Relaxed structures: WSSe

In WSSe, every W atom was replaced by Nb, Mo or Re. Each began in the structure of WSSe, and the atoms and the lattice relaxed within its symmetry.

NbSSe (P-6m2), relaxed in PBE+D3(BJ) (GPAW):
{"group": "P-6m2", "cell": {"a": 3.359, "c": 12.208}, "sites": [["Nb", "1a", 0, 0, 0], ["Nb", "1d", "1/3", "2/3", 0.5], ["S", "2g", 0, 0, 0.3738], ["Se", "2h", "1/3", "2/3", 0.1396]]}

ReSSe (P-6m2), unstable to distortion according to a learned potential, relaxed in PBE+D3(BJ) (GPAW):
{"group": "P-6m2", "cell": {"a": 3.158, "c": 12.342}, "sites": [["Re", "1a", 0, 0, 0], ["Re", "1d", "1/3", "2/3", 0.5], ["S", "2g", 0, 0, 0.3737], ["Se", "2h", "1/3", "2/3", 0.1422]]}

ReSSe (P-6m2), held on the lattice of WSSe, spin-polarized, relaxed in PBE+D3(BJ) (GPAW):
{"group": "P-6m2", "cell": {"a": 3.211, "c": 12.452}, "sites": [["Re", "1a", 0, 0, 0], ["Re", "1d", "1/3", "2/3", 0.5], ["S", "2g", 0, 0, 0.3779], ["Se", "2h", "1/3", "2/3", 0.1386]]}
